Relaxed structures: CsRbOsO4

In CsRbOsO4, every Os atom was replaced by W or Re. Each began in the structure of CsRbOsO4, and the atoms and the lattice relaxed within its symmetry.

CsRbOsO4 (I-4), relaxed in r2SCAN (VASP):
{"group": "I-4", "cell": {"a": 6.713, "c": 8.349}, "sites": [["Cs", "2c", 0, 0.5, 0.25], ["O", "8g", 0.166, 0.8077, 0.9364], ["Os", "2a", 0, 0, 0], ["Rb", "2d", 0, 0.5, 0.75]]}

CsRbOsO4 (I-4), relaxed in r2SCAN+rVV10 (VASP):
{"group": "I-4", "cell": {"a": 6.658, "c": 8.15}, "sites": [["Cs", "2c", 0, 0.5, 0.25], ["O", "8g", 0.1693, 0.8064, 0.9379], ["Os", "2a", 0, 0, 0], ["Rb", "2d", 0, 0.5, 0.75]]}

CsRbOsO4 (I-4), relaxed in SCAN+rVV10 (VASP):
{"group": "I-4", "cell": {"a": 6.661, "c": 8.186}, "sites": [["Cs", "2c", 0, 0.5, 0.25], ["O", "8g", 0.168, 0.807, 0.9361], ["Os", "2a", 0, 0, 0], ["Rb", "2d", 0, 0.5, 0.75]]}

CsRbWO4 (I-4), relaxed in PBEsol (VASP):
{"group": "I-4", "cell": {"a": 6.694, "c": 9.489}, "sites": [["Cs", "2c", 0, 0.5, 0.25], ["O", "8g", 0.143, 0.8331, 0.8918], ["Rb", "2d", 0, 0.5, 0.75], ["W", "2a", 0, 0, 0]]}

CsRbWO4 (I-4), relaxed in r2SCAN+rVV10 (VASP):
{"group": "I-4", "cell": {"a": 6.792, "c": 9.099}, "sites": [["Cs", "2c", 0, 0.5, 0.25], ["O", "8g", 0.1401, 0.8345, 0.8885], ["Rb", "2d", 0, 0.5, 0.75], ["W", "2a", 0, 0, 0]]}

CsRbWO4 (I-4), relaxed in SCAN+rVV10 (VASP):
{"group": "I-4", "cell": {"a": 6.757, "c": 9.213}, "sites": [["Cs", "2c", 0, 0.5, 0.25], ["O", "8g", 0.1404, 0.8339, 0.8897], ["Rb", "2d", 0, 0.5, 0.75], ["W", "2a", 0, 0, 0]]}

CsRbWO4 (I-4), relaxed in HSE06 (VASP):
{"group": "I-4", "cell": {"a": 6.763, "c": 9.62}, "sites": [["Cs", "2c", 0, 0.5, 0.25], ["O", "8g", 0.1394, 0.8351, 0.8938], ["Rb", "2d", 0, 0.5, 0.75], ["W", "2a", 0, 0, 0]]}

CsRbWO4 (I-4), relaxed in LDA (SIESTA):
{"group": "I-4", "cell": {"a": 6.612, "c": 9.06}, "sites": [["Cs", "2c", 0, 0.5, 0.25], ["O", "8g", 0.1455, 0.832, 0.8884], ["Rb", "2d", 0, 0.5, 0.75], ["W", "2a", 0, 0, 0]]}

CsRbReO4 (I-4), spin-polarized, relaxed in PBEsol (VASP):
{"group": "I-4", "cell": {"a": 6.756, "c": 8.792}, "sites": [["Cs", "2c", 0, 0.5, 0.25], ["O", "8g", 0.1545, 0.8204, 0.9076], ["Rb", "2d", 0, 0.5, 0.75], ["Re", "2a", 0, 0, 0]]}

CsRbReO4 (I-4), spin-polarized, relaxed in r2SCAN+rVV10 (VASP):
{"group": "I-4", "cell": {"a": 6.834, "c": 8.431}, "sites": [["Cs", "2c", 0, 0.5, 0.25], ["O", "8g", 0.1525, 0.8221, 0.905], ["Rb", "2d", 0, 0.5, 0.75], ["Re", "2a", 0, 0, 0]]}

CsRbReO4 (I-4), spin-polarized, relaxed in LDA (SIESTA):
{"group": "I-4", "cell": {"a": 6.657, "c": 8.316}, "sites": [["Cs", "2c", 0, 0.5, 0.25], ["O", "8g", 0.1578, 0.8189, 0.9065], ["Rb", "2d", 0, 0.5, 0.75], ["Re", "2a", 0, 0, 0]]}

CsRbWO4 (I-4), held on the lattice of CsRbOsO4, relaxed in r2SCAN (VASP):
{"group": "I-4", "cell": {"a": 6.713, "c": 8.349}, "sites": [["Cs", "2c", 0, 0.5, 0.25], ["O", "8g", 0.1443, 0.8328, 0.8807], ["Rb", "2d", 0, 0.5, 0.75], ["W", "2a", 0, 0, 0]]}

CsRbWO4 (I-4), held on the lattice of CsRbOsO4, relaxed in PBEsol (VASP):
{"group": "I-4", "cell": {"a": 6.631, "c": 8.38}, "sites": [["Cs", "2c", 0, 0.5, 0.25], ["O", "8g", 0.1472, 0.8316, 0.8809], ["Rb", "2d", 0, 0.5, 0.75], ["W", "2a", 0, 0, 0]]}

CsRbWO4 (I-4), held on the lattice of CsRbOsO4, relaxed in r2SCAN+rVV10 (VASP):
{"group": "I-4", "cell": {"a": 6.658, "c": 8.151}, "sites": [["Cs", "2c", 0, 0.5, 0.25], ["O", "8g", 0.1459, 0.8319, 0.8788], ["Rb", "2d", 0, 0.5, 0.75], ["W", "2a", 0, 0, 0]]}

CsRbWO4 (I-4), held on the lattice of CsRbOsO4, relaxed in SCAN+rVV10 (VASP):
{"group": "I-4", "cell": {"a": 6.662, "c": 8.189}, "sites": [["Cs", "2c", 0, 0.5, 0.25], ["O", "8g", 0.1455, 0.8322, 0.8793], ["Rb", "2d", 0, 0.5, 0.75], ["W", "2a", 0, 0, 0]]}

CsRbWO4 (I-4), held on the lattice of CsRbOsO4, relaxed in HSE06 (VASP):
{"group": "I-4", "cell": {"a": 6.75, "c": 8.544}, "sites": [["Cs", "2c", 0, 0.5, 0.25], ["O", "8g", 0.1423, 0.8353, 0.8829], ["Rb", "2d", 0, 0.5, 0.75], ["W", "2a", 0, 0, 0]]}

CsRbWO4 (I-4), held on the lattice of CsRbOsO4, relaxed in LDA (SIESTA):
{"group": "I-4", "cell": {"a": 6.501, "c": 7.961}, "sites": [["Cs", "2c", 0, 0.5, 0.25], ["O", "8g", 0.1512, 0.8291, 0.8775], ["Rb", "2d", 0, 0.5, 0.75], ["W", "2a", 0, 0, 0]]}
